Relaxed structures: Cd4Zn2Se5Te

Hydrostatic pressure was applied to Cd4Zn2Se5Te. The atoms and the lattice relaxed at each pressure.

Cd4Zn2Se5Te (P3m1), relaxed in N12 (VASP):
{"group": "P3m1", "cell": {"a": 4.247, "c": 21.078}, "sites": [["Cd", "1b", "1/3", "2/3", 0.0031], ["Cd", "1b", "1/3", "2/3", 0.3425], ["Cd", "1c", "2/3", "1/3", 0.1727], ["Cd", "1c", "2/3", "1/3", 0.8341], ["Se", "1b", "1/3", "2/3", 0.1281], ["Se", "1b", "1/3", "2/3", 0.4681], ["Se", "1c", "2/3", "1/3", 0.2978], ["Se", "1c", "2/3", "1/3", 0.6182], ["Se", "1c", "2/3", "1/3", 0.9584], ["Te", "1b", "1/3", "2/3", 0.7762], ["Zn", "1b", "1/3", "2/3", 0.651], ["Zn", "1c", "2/3", "1/3", 0.5014]]}

Cd4Zn2Se5Te (P3m1), relaxed in HISS+SOC (our DFT code):
{"group": "P3m1", "cell": {"a": 4.251, "c": 21.089}, "sites": [["Cd", "1b", "1/3", "2/3", 0.0031], ["Cd", "1b", "1/3", "2/3", 0.3422], ["Cd", "1c", "2/3", "1/3", 0.1726], ["Cd", "1c", "2/3", "1/3", 0.8344], ["Se", "1b", "1/3", "2/3", 0.1282], ["Se", "1b", "1/3", "2/3", 0.4676], ["Se", "1c", "2/3", "1/3", 0.2976], ["Se", "1c", "2/3", "1/3", 0.6181], ["Se", "1c", "2/3", "1/3", 0.9588], ["Te", "1b", "1/3", "2/3", 0.7766], ["Zn", "1b", "1/3", "2/3", 0.6512], ["Zn", "1c", "2/3", "1/3", 0.5014]]}

Cd4Zn2Se5Te (P3m1), at 0.5 GPa, relaxed in r2SCAN (our DFT code):
{"group": "P3m1", "cell": {"a": 4.247, "c": 21.136}, "sites": [["Cd", "1b", "1/3", "2/3", 0.0032], ["Cd", "1b", "1/3", "2/3", 0.3432], ["Cd", "1c", "2/3", "1/3", 0.1731], ["Cd", "1c", "2/3", "1/3", 0.8342], ["Se", "1b", "1/3", "2/3", 0.128], ["Se", "1b", "1/3", "2/3", 0.4684], ["Se", "1c", "2/3", "1/3", 0.2979], ["Se", "1c", "2/3", "1/3", 0.6179], ["Se", "1c", "2/3", "1/3", 0.9582], ["Te", "1b", "1/3", "2/3", 0.7753], ["Zn", "1b", "1/3", "2/3", 0.6507], ["Zn", "1c", "2/3", "1/3", 0.5017]]}

Cd4Zn2Se5Te (P3m1), at 0.5 GPa, relaxed in PBEsol (our DFT code):
{"group": "P3m1", "cell": {"a": 4.21, "c": 20.997}, "sites": [["Cd", "1b", "1/3", "2/3", 0.0036], ["Cd", "1b", "1/3", "2/3", 0.3431], ["Cd", "1c", "2/3", "1/3", 0.1733], ["Cd", "1c", "2/3", "1/3", 0.8348], ["Se", "1b", "1/3", "2/3", 0.1281], ["Se", "1b", "1/3", "2/3", 0.4683], ["Se", "1c", "2/3", "1/3", 0.2979], ["Se", "1c", "2/3", "1/3", 0.6179], ["Se", "1c", "2/3", "1/3", 0.9583], ["Te", "1b", "1/3", "2/3", 0.7752], ["Zn", "1b", "1/3", "2/3", 0.6501], ["Zn", "1c", "2/3", "1/3", 0.5011]]}

Cd4Zn2Se5Te (P3m1), at 0.5 GPa, relaxed in N12 (VASP):
{"group": "P3m1", "cell": {"a": 4.232, "c": 21.022}, "sites": [["Cd", "1b", "1/3", "2/3", 0.0031], ["Cd", "1b", "1/3", "2/3", 0.3427], ["Cd", "1c", "2/3", "1/3", 0.1727], ["Cd", "1c", "2/3", "1/3", 0.8342], ["Se", "1b", "1/3", "2/3", 0.128], ["Se", "1b", "1/3", "2/3", 0.4682], ["Se", "1c", "2/3", "1/3", 0.2978], ["Se", "1c", "2/3", "1/3", 0.6182], ["Se", "1c", "2/3", "1/3", 0.9583], ["Te", "1b", "1/3", "2/3", 0.7761], ["Zn", "1b", "1/3", "2/3", 0.651], ["Zn", "1c", "2/3", "1/3", 0.5014]]}

Cd4Zn2Se5Te (P3m1), at 0.5 GPa, relaxed in HISS+SOC (our DFT code):
{"group": "P3m1", "cell": {"a": 4.237, "c": 21.039}, "sites": [["Cd", "1b", "1/3", "2/3", 0.0032], ["Cd", "1b", "1/3", "2/3", 0.3423], ["Cd", "1c", "2/3", "1/3", 0.1727], ["Cd", "1c", "2/3", "1/3", 0.8345], ["Se", "1b", "1/3", "2/3", 0.1282], ["Se", "1b", "1/3", "2/3", 0.4677], ["Se", "1c", "2/3", "1/3", 0.2976], ["Se", "1c", "2/3", "1/3", 0.6181], ["Se", "1c", "2/3", "1/3", 0.9587], ["Te", "1b", "1/3", "2/3", 0.7764], ["Zn", "1b", "1/3", "2/3", 0.6511], ["Zn", "1c", "2/3", "1/3", 0.5014]]}

Cd4Zn2Se5Te (P3m1), at 1 GPa, relaxed in r2SCAN (our DFT code):
{"group": "P3m1", "cell": {"a": 4.233, "c": 21.088}, "sites": [["Cd", "1b", "1/3", "2/3", 0.0033], ["Cd", "1b", "1/3", "2/3", 0.3433], ["Cd", "1c", "2/3", "1/3", 0.1732], ["Cd", "1c", "2/3", "1/3", 0.8342], ["Se", "1b", "1/3", "2/3", 0.128], ["Se", "1b", "1/3", "2/3", 0.4685], ["Se", "1c", "2/3", "1/3", 0.2979], ["Se", "1c", "2/3", "1/3", 0.6178], ["Se", "1c", "2/3", "1/3", 0.9582], ["Te", "1b", "1/3", "2/3", 0.7751], ["Zn", "1b", "1/3", "2/3", 0.6505], ["Zn", "1c", "2/3", "1/3", 0.5016]]}

Cd4Zn2Se5Te (P3m1), at 1 GPa, relaxed in PBEsol (our DFT code):
{"group": "P3m1", "cell": {"a": 4.195, "c": 20.949}, "sites": [["Cd", "1b", "1/3", "2/3", 0.0037], ["Cd", "1b", "1/3", "2/3", 0.3433], ["Cd", "1c", "2/3", "1/3", 0.1734], ["Cd", "1c", "2/3", "1/3", 0.8349], ["Se", "1b", "1/3", "2/3", 0.128], ["Se", "1b", "1/3", "2/3", 0.4684], ["Se", "1c", "2/3", "1/3", 0.2979], ["Se", "1c", "2/3", "1/3", 0.6178], ["Se", "1c", "2/3", "1/3", 0.9582], ["Te", "1b", "1/3", "2/3", 0.775], ["Zn", "1b", "1/3", "2/3", 0.6499], ["Zn", "1c", "2/3", "1/3", 0.5011]]}

Cd4Zn2Se5Te (P3m1), at 1 GPa, relaxed in N12 (VASP):
{"group": "P3m1", "cell": {"a": 4.217, "c": 20.965}, "sites": [["Cd", "1b", "1/3", "2/3", 0.0032], ["Cd", "1b", "1/3", "2/3", 0.3428], ["Cd", "1c", "2/3", "1/3", 0.1729], ["Cd", "1c", "2/3", "1/3", 0.8342], ["Se", "1b", "1/3", "2/3", 0.1281], ["Se", "1b", "1/3", "2/3", 0.4683], ["Se", "1c", "2/3", "1/3", 0.2978], ["Se", "1c", "2/3", "1/3", 0.6181], ["Se", "1c", "2/3", "1/3", 0.9583], ["Te", "1b", "1/3", "2/3", 0.7758], ["Zn", "1b", "1/3", "2/3", 0.6508], ["Zn", "1c", "2/3", "1/3", 0.5013]]}

Cd4Zn2Se5Te (P3m1), at 1 GPa, relaxed in HISS+SOC (our DFT code):
{"group": "P3m1", "cell": {"a": 4.223, "c": 20.991}, "sites": [["Cd", "1b", "1/3", "2/3", 0.0032], ["Cd", "1b", "1/3", "2/3", 0.3425], ["Cd", "1c", "2/3", "1/3", 0.1728], ["Cd", "1c", "2/3", "1/3", 0.8346], ["Se", "1b", "1/3", "2/3", 0.1281], ["Se", "1b", "1/3", "2/3", 0.4677], ["Se", "1c", "2/3", "1/3", 0.2976], ["Se", "1c", "2/3", "1/3", 0.618], ["Se", "1c", "2/3", "1/3", 0.9587], ["Te", "1b", "1/3", "2/3", 0.7762], ["Zn", "1b", "1/3", "2/3", 0.6509], ["Zn", "1c", "2/3", "1/3", 0.5013]]}

Cd4Zn2Se5Te (P3m1), at 1.5 GPa, relaxed in r2SCAN (our DFT code):
{"group": "P3m1", "cell": {"a": 4.219, "c": 21.042}, "sites": [["Cd", "1b", "1/3", "2/3", 0.0034], ["Cd", "1b", "1/3", "2/3", 0.3435], ["Cd", "1c", "2/3", "1/3", 0.1733], ["Cd", "1c", "2/3", "1/3", 0.8343], ["Se", "1b", "1/3", "2/3", 0.128], ["Se", "1b", "1/3", "2/3", 0.4686], ["Se", "1c", "2/3", "1/3", 0.2979], ["Se", "1c", "2/3", "1/3", 0.6178], ["Se", "1c", "2/3", "1/3", 0.9581], ["Te", "1b", "1/3", "2/3", 0.7749], ["Zn", "1b", "1/3", "2/3", 0.6504], ["Zn", "1c", "2/3", "1/3", 0.5016]]}

Cd4Zn2Se5Te (P3m1), at 1.5 GPa, relaxed in PBEsol (our DFT code):
{"group": "P3m1", "cell": {"a": 4.181, "c": 20.904}, "sites": [["Cd", "1b", "1/3", "2/3", 0.0038], ["Cd", "1b", "1/3", "2/3", 0.3435], ["Cd", "1c", "2/3", "1/3", 0.1735], ["Cd", "1c", "2/3", "1/3", 0.8349], ["Se", "1b", "1/3", "2/3", 0.128], ["Se", "1b", "1/3", "2/3", 0.4685], ["Se", "1c", "2/3", "1/3", 0.2979], ["Se", "1c", "2/3", "1/3", 0.6178], ["Se", "1c", "2/3", "1/3", 0.9581], ["Te", "1b", "1/3", "2/3", 0.7748], ["Zn", "1b", "1/3", "2/3", 0.6498], ["Zn", "1c", "2/3", "1/3", 0.5011]]}

Cd4Zn2Se5Te (P3m1), at 1.5 GPa, relaxed in N12 (VASP):
{"group": "P3m1", "cell": {"a": 4.203, "c": 20.915}, "sites": [["Cd", "1b", "1/3", "2/3", 0.0033], ["Cd", "1b", "1/3", "2/3", 0.343], ["Cd", "1c", "2/3", "1/3", 0.173], ["Cd", "1c", "2/3", "1/3", 0.8343], ["Se", "1b", "1/3", "2/3", 0.1281], ["Se", "1b", "1/3", "2/3", 0.4683], ["Se", "1c", "2/3", "1/3", 0.2978], ["Se", "1c", "2/3", "1/3", 0.6181], ["Se", "1c", "2/3", "1/3", 0.9583], ["Te", "1b", "1/3", "2/3", 0.7756], ["Zn", "1b", "1/3", "2/3", 0.6507], ["Zn", "1c", "2/3", "1/3", 0.5013]]}

Cd4Zn2Se5Te (P3m1), at 1.5 GPa, relaxed in HISS+SOC (our DFT code):
{"group": "P3m1", "cell": {"a": 4.21, "c": 20.945}, "sites": [["Cd", "1b", "1/3", "2/3", 0.0033], ["Cd", "1b", "1/3", "2/3", 0.3426], ["Cd", "1c", "2/3", "1/3", 0.1729], ["Cd", "1c", "2/3", "1/3", 0.8346], ["Se", "1b", "1/3", "2/3", 0.1281], ["Se", "1b", "1/3", "2/3", 0.4678], ["Se", "1c", "2/3", "1/3", 0.2977], ["Se", "1c", "2/3", "1/3", 0.618], ["Se", "1c", "2/3", "1/3", 0.9586], ["Te", "1b", "1/3", "2/3", 0.776], ["Zn", "1b", "1/3", "2/3", 0.6508], ["Zn", "1c", "2/3", "1/3", 0.5013]]}

Cd4Zn2Se5Te (P3m1), at 2 GPa, relaxed in r2SCAN (our DFT code):
{"group": "P3m1", "cell": {"a": 4.205, "c": 20.999}, "sites": [["Cd", "1b", "1/3", "2/3", 0.0034], ["Cd", "1b", "1/3", "2/3", 0.3437], ["Cd", "1c", "2/3", "1/3", 0.1734], ["Cd", "1c", "2/3", "1/3", 0.8343], ["Se", "1b", "1/3", "2/3", 0.1279], ["Se", "1b", "1/3", "2/3", 0.4686], ["Se", "1c", "2/3", "1/3", 0.2979], ["Se", "1c", "2/3", "1/3", 0.6178], ["Se", "1c", "2/3", "1/3", 0.958], ["Te", "1b", "1/3", "2/3", 0.7747], ["Zn", "1b", "1/3", "2/3", 0.6503], ["Zn", "1c", "2/3", "1/3", 0.5016]]}

Cd4Zn2Se5Te (P3m1), at 2 GPa, relaxed in PBEsol (our DFT code):
{"group": "P3m1", "cell": {"a": 4.168, "c": 20.862}, "sites": [["Cd", "1b", "1/3", "2/3", 0.0038], ["Cd", "1b", "1/3", "2/3", 0.3437], ["Cd", "1c", "2/3", "1/3", 0.1737], ["Cd", "1c", "2/3", "1/3", 0.8349], ["Se", "1b", "1/3", "2/3", 0.128], ["Se", "1b", "1/3", "2/3", 0.4686], ["Se", "1c", "2/3", "1/3", 0.2979], ["Se", "1c", "2/3", "1/3", 0.6178], ["Se", "1c", "2/3", "1/3", 0.9581], ["Te", "1b", "1/3", "2/3", 0.7746], ["Zn", "1b", "1/3", "2/3", 0.6497], ["Zn", "1c", "2/3", "1/3", 0.5011]]}

Cd4Zn2Se5Te (P3m1), at 2 GPa, relaxed in N12 (VASP):
{"group": "P3m1", "cell": {"a": 4.188, "c": 20.87}, "sites": [["Cd", "1b", "1/3", "2/3", 0.0036], ["Cd", "1b", "1/3", "2/3", 0.3432], ["Cd", "1c", "2/3", "1/3", 0.1734], ["Cd", "1c", "2/3", "1/3", 0.8341], ["Se", "1b", "1/3", "2/3", 0.1283], ["Se", "1b", "1/3", "2/3", 0.4685], ["Se", "1c", "2/3", "1/3", 0.298], ["Se", "1c", "2/3", "1/3", 0.6179], ["Se", "1c", "2/3", "1/3", 0.9581], ["Te", "1b", "1/3", "2/3", 0.7749], ["Zn", "1b", "1/3", "2/3", 0.65], ["Zn", "1c", "2/3", "1/3", 0.5014]]}

Cd4Zn2Se5Te (P3m1), at 2 GPa, relaxed in HISS+SOC (our DFT code):
{"group": "P3m1", "cell": {"a": 4.198, "c": 20.902}, "sites": [["Cd", "1b", "1/3", "2/3", 0.0034], ["Cd", "1b", "1/3", "2/3", 0.3428], ["Cd", "1c", "2/3", "1/3", 0.173], ["Cd", "1c", "2/3", "1/3", 0.8347], ["Se", "1b", "1/3", "2/3", 0.1281], ["Se", "1b", "1/3", "2/3", 0.4679], ["Se", "1c", "2/3", "1/3", 0.2977], ["Se", "1c", "2/3", "1/3", 0.618], ["Se", "1c", "2/3", "1/3", 0.9586], ["Te", "1b", "1/3", "2/3", 0.7758], ["Zn", "1b", "1/3", "2/3", 0.6507], ["Zn", "1c", "2/3", "1/3", 0.5013]]}
